Relaxed structures: MgZn4S4Se

Films of MgZn4S4Se with (11-20) faces were cut to different thicknesses. Each has the bulk's composition, and bare surfaces. Indices refer to the conventional cell of the ordered crystal (R3m). The in-plane lattice was held at the bulk's, and all atoms relaxed.

MgZn4S4Se (R3m), relaxed in PBE (VASP):
{"group": "R3m", "cell": {"a": 3.915, "c": 48.38}, "sites": [["Mg", "3a", 0, 0, 0.2641], ["S", "3a", 0, 0, 0.084], ["S", "3a", 0, 0, 0.2131], ["S", "3a", 0, 0, 0.4816], ["S", "3a", 0, 0, 0.686], ["Se", "3a", 0, 0, 0.9527], ["Zn", "3a", 0, 0, 0.0039], ["Zn", "3a", 0, 0, 0.1327], ["Zn", "3a", 0, 0, 0.5304], ["Zn", "3a", 0, 0, 0.7349]]}

The (11-20) surface of MgZn4S4Se (R3m), 3.9 Å film, relaxed in PBE (VASP):
20
Lattice="16.2843 0 0 -0.9411 6.715 0 0 0 14.9574" pbc="T T F"
Se 1.728 3.679 6.076
S 5.402 1.774 6.435
S 11.708 2.761 6.4
S 8.847 0.194 6.468
S 14.53 5.345 6.476
Zn 9.617 2.235 7.131
Zn -0.459 3.555 7.064
Zn 6.709 0.085 7.237
Mg 3.124 1.919 7.182
Zn 12.459 4.754 7.22
Zn 12.93 1.397 7.738
Zn 6.238 3.442 7.72
Mg 2.654 5.277 7.776
Zn 9.146 5.593 7.826
Zn 0.012 0.198 7.893
S 15.001 1.987 8.481
S 8.376 3.552 8.49
S 4.931 5.131 8.522
S 11.238 6.118 8.558
Se 2.199 0.321 8.882

The (11-20) surface of MgZn4S4Se (R3m), 5.9 Å film, relaxed in PBE (VASP):
30
Lattice="16.2843 0 0 -0.9411 6.715 0 0 0 16.9149" pbc="T T F"
Se 1.828 3.854 6.15
S 5.537 1.977 6.418
S 11.805 2.647 6.425
S 8.953 0.022 6.457
S 14.516 5.496 6.451
Mg 3.163 1.795 6.655
Zn 6.735 0.127 6.931
Zn 9.644 2.147 6.913
Zn -0.448 3.667 6.867
Zn 12.42 4.767 6.939
Se 2.174 0.329 8.457
Zn 12.67 1.779 8.457
S 15.048 2.119 8.457
Zn 6.071 3.055 8.457
S 8.452 3.439 8.457
Mg 2.537 4.853 8.457
S 5.006 5.231 8.457
Zn 8.857 5.797 8.457
S 11.248 6.11 8.457
Zn 15.024 6.622 8.457
Zn 6.735 0.127 9.984
Zn 9.644 2.147 10.002
Zn -0.448 3.667 10.048
Zn 12.42 4.767 9.976
Mg 3.163 1.795 10.26
S 8.953 0.022 10.458
S 5.537 1.977 10.497
S 11.805 2.647 10.49
S 14.516 5.496 10.464
Se 1.828 3.854 10.765

The (11-20) surface of MgZn4S4Se (R3m), 7.8 Å film, relaxed in PBE (VASP):
40
Lattice="16.2843 0 0 -0.9411 6.715 0 0 0 18.8723" pbc="T T F"
Se 1.806 3.806 6.015
S 5.558 1.955 6.399
S 11.784 2.7 6.41
S 8.96 0.078 6.476
S 14.537 5.452 6.487
Mg 3.184 1.828 6.7
Zn -0.411 3.639 6.92
Zn 9.655 2.182 7.007
Zn 6.766 0.148 7.055
Zn 12.451 4.767 7.069
Mg 2.576 4.889 8.216
Zn 12.694 1.752 8.332
Zn 6.103 3.113 8.34
Zn 8.917 5.803 8.376
Zn 15.112 6.646 8.387
Se 2.235 0.345 8.489
S 15.049 2.093 8.456
S 8.458 3.47 8.502
S 5.017 5.244 8.505
S 11.279 6.12 8.534
S 11.75 2.763 10.338
S 8.929 0.112 10.37
S 5.488 1.887 10.367
Se 1.764 3.703 10.383
S 14.579 5.45 10.416
Zn 9.388 2.446 10.496
Zn 15.583 3.289 10.485
Zn 12.224 5.11 10.54
Zn 5.633 6.471 10.532
Mg 3.047 1.532 10.657
Zn 12.921 1.409 11.804
Zn 6.295 3.506 11.818
Zn 9.185 5.54 11.866
Zn 0.059 0.281 11.952
Mg 2.714 5.186 12.172
S 15.007 2.094 12.385
S 8.489 3.435 12.396
S 5.087 5.313 12.473
S 11.313 6.058 12.462
Se 2.276 0.448 12.858
